Relaxed structures: BaSrPt10

Biaxial strain was applied to BaSrPt10 in the (0001) plane. Positive strain is tensile. The atoms and the rest of the lattice relaxed, so that the only stress is the imposed one.

BaSrPt10 (P6/mmm), relaxed in LAK (VASP):
{"group": "P6/mmm", "cell": {"a": 5.601, "c": 8.83}, "sites": [["Ba", "1b", 0, 0, 0.5], ["Pt", "2c", "1/3", "2/3", 0], ["Pt", "2d", "1/3", "2/3", 0.5], ["Pt", "6i", 0, 0.5, 0.2484], ["Sr", "1a", 0, 0, 0]]}

BaSrPt10 (P6/mmm), -2% biaxial strain in the (0001) plane, relaxed in PBE (Quantum ESPRESSO):
{"group": "P6/mmm", "cell": {"a": 5.427, "c": 8.902}, "sites": [["Ba", "1b", 0, 0, 0.5], ["Pt", "2c", "1/3", "2/3", 0], ["Pt", "2d", "1/3", "2/3", 0.5], ["Pt", "6i", 0, 0.5, 0.2487], ["Sr", "1a", 0, 0, 0]]}

BaSrPt10 (P6/mmm), -1% biaxial strain in the (0001) plane, relaxed in PBE (Quantum ESPRESSO):
{"group": "P6/mmm", "cell": {"a": 5.482, "c": 8.834}, "sites": [["Ba", "1b", 0, 0, 0.5], ["Pt", "2c", "1/3", "2/3", 0], ["Pt", "2d", "1/3", "2/3", 0.5], ["Pt", "6i", 0, 0.5, 0.2488], ["Sr", "1a", 0, 0, 0]]}

BaSrPt10 (P6/mmm), +1% biaxial strain in the (0001) plane, relaxed in PBE (Quantum ESPRESSO):
{"group": "P6/mmm", "cell": {"a": 5.593, "c": 8.7}, "sites": [["Ba", "1b", 0, 0, 0.5], ["Pt", "2c", "1/3", "2/3", 0], ["Pt", "2d", "1/3", "2/3", 0.5], ["Pt", "6i", 0, 0.5, 0.249], ["Sr", "1a", 0, 0, 0]]}

BaSrPt10 (P6/mmm), +2% biaxial strain in the (0001) plane, relaxed in PBE (Quantum ESPRESSO):
{"group": "P6/mmm", "cell": {"a": 5.648, "c": 8.631}, "sites": [["Ba", "1b", 0, 0, 0.5], ["Pt", "2c", "1/3", "2/3", 0], ["Pt", "2d", "1/3", "2/3", 0.5], ["Pt", "6i", 0, 0.5, 0.249], ["Sr", "1a", 0, 0, 0]]}

BaSrPt10 (P6/mmm), +2% biaxial strain in the (0001) plane, relaxed in LAK (VASP):
{"group": "P6/mmm", "cell": {"a": 5.713, "c": 8.68}, "sites": [["Ba", "1b", 0, 0, 0.5], ["Pt", "2c", "1/3", "2/3", 0], ["Pt", "2d", "1/3", "2/3", 0.5], ["Pt", "6i", 0, 0.5, 0.2485], ["Sr", "1a", 0, 0, 0]]}

BaSrPt10 (P6/mmm), +2% biaxial strain in the (0001) plane, other dimensions held, relaxed in PBE (Quantum ESPRESSO):
{"group": "P6/mmm", "cell": {"a": 5.648, "c": 8.767}, "sites": [["Ba", "1b", 0, 0, 0.5], ["Pt", "2c", "1/3", "2/3", 0], ["Pt", "2d", "1/3", "2/3", 0.5], ["Pt", "6i", 0, 0.5, 0.2489], ["Sr", "1a", 0, 0, 0]]}
